Relaxed structures: Zn5SeTe4

One point defect at a time was put into Zn5SeTe4: Te vacancy (site 2 of 4); Zn-on-Te antisite (site 4 of 4). The perfect cell has 30 atoms. Its lattice was held, and the atoms relaxed.

Zn5SeTe4 (Cm), relaxed in PBEsol (Quantum ESPRESSO):
{"group": "Cm", "cell": {"a": 14.025, "b": 4.238, "c": 10.358, "beta": 119.64}, "sites": [["Se", "2a", 0.1984, 0, 0.0484], ["Te", "2a", 0.1038, 0.5, 0.6588], ["Te", "2a", 0.2976, 0.5, 0.4416], ["Te", "2a", 0.4033, 0, 0.8544], ["Te", "2a", 0.4968, 0.5, 0.247], ["Zn", "2a", 0.0025, 0, 0.5034], ["Zn", "2a", 0.1092, 0.5, 0.9163], ["Zn", "2a", 0.197, 0, 0.2842], ["Zn", "2a", 0.3029, 0.5, 0.6978], ["Zn", "2a", 0.3885, 0, 0.0981]]}

Zn5SeTe4 (Cm), relaxed in SG4 (VASP):
{"group": "Cm", "cell": {"a": 14.015, "b": 4.235, "c": 10.35, "beta": 119.65}, "sites": [["Se", "2a", 0.1983, 0, 0.0483], ["Te", "2a", 0.1038, 0.5, 0.6588], ["Te", "2a", 0.2977, 0.5, 0.4416], ["Te", "2a", 0.4032, 0, 0.8543], ["Te", "2a", 0.4969, 0.5, 0.2471], ["Zn", "2a", 0.0026, 0, 0.5034], ["Zn", "2a", 0.1089, 0.5, 0.916], ["Zn", "2a", 0.1971, 0, 0.2846], ["Zn", "2a", 0.3028, 0.5, 0.6977], ["Zn", "2a", 0.3886, 0, 0.0982]]}

A neutral Te vacancy (site 2 of 4) in Zn5SeTe4 (Cm), 30-atom cell, relaxed in r2SCAN (VASP):
29
Lattice="7.0592 -6.4005 -0.0082 7.0592 6.4005 -0.0082 -5.1444 0 9.074" pbc="T T T"
Zn 5.307 0 0.256
Zn 5.197 -4.334 0.852
Zn 5.197 4.334 0.852
Te 7.658 0 1.341
Te 7.809 -4.429 1.452
Te 7.809 4.429 1.452
Zn 8.251 -2.19 2.72
Zn 8.251 2.19 2.72
Te 3.812 -4.181 3.12
Te 3.812 4.181 3.12
Zn 2.229 0 3.249
Zn 4.19 -1.792 4.39
Zn 4.19 1.792 4.39
Zn 11.564 0 4.471
Te 6.854 -2.067 4.983
Te 0.048 0 5.004
Te 6.854 2.067 4.983
Zn 0.468 -2.172 6.426
Zn 7.627 0 6.44
Zn 0.468 2.172 6.426
Te 3.133 -2.138 6.814
Te -3.835 0 6.808
Te 3.133 2.138 6.814
Zn 3.923 -4.269 8.215
Zn 3.946 0 8.162
Zn 3.923 4.269 8.215
Se -0.658 -2.188 8.637
Se 6.41 0 8.627
Se -0.658 2.188 8.637

A neutral Te vacancy (site 2 of 4) in Zn5SeTe4 (Cm), 30-atom cell, relaxed in PBEsol (Quantum ESPRESSO):
29
Lattice="7.0126 -6.3571 -0.0085 7.0126 6.3571 -0.0085 -5.1111 0 9.0088" pbc="T T T"
Zn 5.285 0 0.252
Zn 5.14 -4.334 0.884
Zn 5.14 4.334 0.884
Te 7.629 0 1.346
Te 7.777 -4.4 1.445
Te 7.777 4.4 1.445
Zn 8.222 -2.166 2.728
Zn 8.222 2.166 2.728
Te 3.808 -4.089 3.147
Zn 2.044 0 3.112
Te 3.808 4.089 3.147
Zn 4.127 -1.558 4.314
Zn 4.127 1.558 4.314
Zn 11.48 0 4.417
Te 6.783 -2.036 4.945
Te 6.783 2.036 4.945
Te 0.046 0 4.974
Zn 0.471 -2.178 6.382
Zn 7.6 0 6.399
Zn 0.471 2.178 6.382
Te 3.121 -2.117 6.74
Te 3.121 2.117 6.74
Te -3.788 0 6.763
Zn 3.931 -4.227 8.14
Zn 3.911 0 8.108
Zn 3.931 4.227 8.14
Se -0.632 -2.19 8.586
Se 6.367 0 8.57
Se -0.632 2.19 8.586

A neutral Te vacancy (site 2 of 4) in Zn5SeTe4 (Cm), 30-atom cell, relaxed in SG4 (VASP):
29
Lattice="7.0076 -6.3523 -0.0089 7.0076 6.3523 -0.0089 -5.108 0 9.0014" pbc="T T T"
Zn 5.297 0 0.234
Zn 5.136 -4.331 0.893
Zn 5.136 4.331 0.893
Te 7.632 0 1.344
Te 7.772 -4.394 1.445
Te 7.772 4.394 1.445
Zn 8.217 -2.164 2.733
Zn 8.217 2.164 2.733
Zn 2.01 0 3.097
Te 3.806 -4.074 3.154
Te 3.806 4.074 3.154
Zn 4.117 -1.522 4.307
Zn 4.117 1.522 4.307
Zn 11.468 0 4.405
Te 6.771 -2.03 4.941
Te 6.771 2.03 4.941
Te 0.042 0 4.973
Zn 0.475 -2.182 6.372
Zn 7.6 0 6.394
Zn 0.475 2.182 6.372
Te 3.119 -2.117 6.73
Te 3.119 2.117 6.73
Te -3.782 0 6.756
Zn 3.93 -4.225 8.132
Zn 3.907 0 8.094
Zn 3.93 4.225 8.132
Se -0.628 -2.193 8.58
Se 6.364 0 8.566
Se -0.628 2.193 8.58

A neutral Zn-on-Te antisite (site 4 of 4) in Zn5SeTe4 (Cm), 30-atom cell, relaxed in r2SCAN (VASP):
30
Lattice="7.0592 -6.4005 -0.0082 7.0592 6.4005 -0.0082 -5.1444 0 9.074" pbc="T T T"
Zn 5.064 0.078 0.682
Zn 5.064 4.189 0.682
Zn 5.17 -4.267 0.852
Te 7.751 -4.267 1.268
Te 7.641 0.065 1.325
Te 7.641 4.202 1.325
Zn 8.273 -2.117 2.669
Zn 1.214 -0.017 2.677
Zn 8.152 2.134 2.872
Te 3.815 -0.041 3.031
Te 3.815 4.308 3.031
Te 3.76 -4.267 3.149
Zn 4.291 2.134 4.355
Zn 4.385 -2.135 4.565
Zn 11.444 0.001 4.557
Te 7.006 -2.062 4.977
Te -0.053 -0.072 4.985
Te 6.86 2.134 5.189
Zn 0.629 2.134 6.178
Zn 0.685 -2.135 6.506
Zn 7.744 0.001 6.498
Zn 3.115 2.134 6.64
Te 3.276 -1.909 6.915
Te 3.276 6.176 6.915
Zn 3.972 -4.267 8.005
Se -0.589 2.134 8.437
Zn 4.213 0.8 8.511
Zn 4.213 3.467 8.511
Se -0.538 -2.143 8.681
Se 6.521 0.009 8.673

A neutral Zn-on-Te antisite (site 4 of 4) in Zn5SeTe4 (Cm), 30-atom cell, relaxed in PBEsol (Quantum ESPRESSO):
30
Lattice="7.0126 -6.3571 -0.0085 7.0126 6.3571 -0.0085 -5.1111 0 9.0088" pbc="T T T"
Zn 5.04 0.073 0.675
Zn 5.04 4.165 0.675
Zn 5.122 -4.238 0.847
Te 7.693 -4.238 1.261
Te 7.599 0.072 1.301
Te 7.599 4.166 1.301
Zn 8.22 -2.094 2.644
Zn 1.207 -0.025 2.652
Zn 8.095 2.119 2.855
Te 3.795 -0.046 3.01
Te 3.795 4.284 3.01
Te 3.73 -4.238 3.137
Zn 4.303 2.119 4.311
Zn 4.355 -2.118 4.545
Zn 11.368 -0.001 4.536
Te 6.958 -2.037 4.939
Te -0.055 -0.082 4.947
Te 6.834 2.119 5.167
Zn 0.587 2.119 6.149
Zn 0.687 -2.111 6.48
Zn 7.7 -0.008 6.472
Zn 3.055 2.119 6.545
Te 3.268 -1.863 6.895
Te 3.268 6.101 6.895
Zn 3.939 -4.238 7.962
Zn 4.176 0.797 8.396
Se -0.596 2.119 8.383
Zn 4.176 3.441 8.396
Se -0.539 -2.128 8.623
Se 6.474 0.009 8.615

A neutral Zn-on-Te antisite (site 4 of 4) in Zn5SeTe4 (Cm), 30-atom cell, relaxed in SG4 (VASP):
30
Lattice="7.0076 -6.3523 -0.0089 7.0076 6.3523 -0.0089 -5.108 0 9.0014" pbc="T T T"
Zn 5.038 0.082 0.675
Zn 5.038 4.153 0.675
Zn 5.119 -4.235 0.846
Te 7.691 -4.235 1.251
Te 7.593 0.073 1.304
Te 7.593 4.162 1.304
Zn 8.211 -2.097 2.638
Zn 1.204 -0.021 2.647
Zn 8.08 2.117 2.862
Te 3.789 -0.049 3.004
Te 3.789 4.284 3.004
Te 3.721 -4.235 3.131
Zn 4.285 2.117 4.298
Zn 4.348 -2.119 4.542
Zn 11.355 0.001 4.533
Te 6.95 -2.033 4.928
Te -0.058 -0.085 4.937
Te 6.813 2.117 5.171
Zn 0.589 2.117 6.125
Zn 0.691 -2.11 6.47
Zn 7.699 -0.008 6.461
Zn 3.057 2.117 6.55
Te 3.267 -1.853 6.892
Te 3.267 6.088 6.892
Zn 3.935 -4.235 7.942
Zn 4.183 0.796 8.409
Se -0.593 2.117 8.363
Zn 4.183 3.438 8.409
Se -0.529 -2.12 8.619
Se 6.479 0.003 8.61
